Relaxed structures: TlInTe2

Films of TlInTe2 with (101) faces were cut to different thicknesses. Each has the bulk's composition, and bare surfaces. The in-plane lattice was held at the bulk's, and all atoms relaxed.

TlInTe2 (I4/mcm), relaxed in LDA (GPAW):
{"group": "I4/mcm", "cell": {"a": 8.26, "c": 7.021}, "sites": [["In", "4b", 0, 0.5, 0.25], ["Te", "8h", 0.1863, 0.3137, 0], ["Tl", "4a", 0, 0, 0.25]]}

The (101) surface of TlInTe2 (I4/mcm), 5.4 Å film, relaxed in LDA (GPAW):
8
Lattice="6.814 0.0002 0 -1.8084 6.5696 0 0 0 16.372" pbc="T T F"
Te 2.148 4.813 6.47
Te 5.943 2.454 6.789
Tl -0.612 6.522 7.164
In 4.788 0.298 8.119
In 3.834 3.516 8.253
Tl 0.613 3.861 9.208
Te 2.68 1.36 9.583
Te 4.666 5.57 9.902

The (101) surface of TlInTe2 (I4/mcm), 8.1 Å film, relaxed in LDA (GPAW):
12
Lattice="6.814 0.0002 0 -1.8084 6.5696 0 0 0 19.0592" pbc="T T F"
Te 2.369 5.292 6.428
Tl -1.285 5.898 6.866
Te 6.129 2.402 7.229
In 3.444 3.038 7.231
Te 2.397 1.37 9.177
In 5.153 1.135 9.53
Tl 0.916 4.518 9.53
Te 4.302 5.111 9.883
Te 6.115 2.413 11.83
In -1.181 6.562 11.828
Tl 2.831 2.762 12.193
Te 1.276 6.124 12.631

The (101) surface of TlInTe2 (I4/mcm), 10.7 Å film, relaxed in LDA (GPAW):
16
Lattice="6.814 0.0002 0 -1.8084 6.5696 0 0 0 21.7464" pbc="T T F"
Te 2.332 5.299 6.477
Tl -1.305 5.988 6.83
Te -0.658 2.49 7.228
In 3.466 3.081 7.311
Te 2.381 1.361 9.168
In 5.159 1.158 9.488
Tl 0.957 4.544 9.456
Te 4.384 5.187 9.915
Te 6.048 2.44 11.832
Tl 2.66 3.083 12.29
In -1.542 6.469 12.259
Te 1.237 6.266 12.579
In 0.151 4.546 14.435
Te 4.276 5.137 14.518
Tl 4.923 1.64 14.917
Te 1.286 2.329 15.269
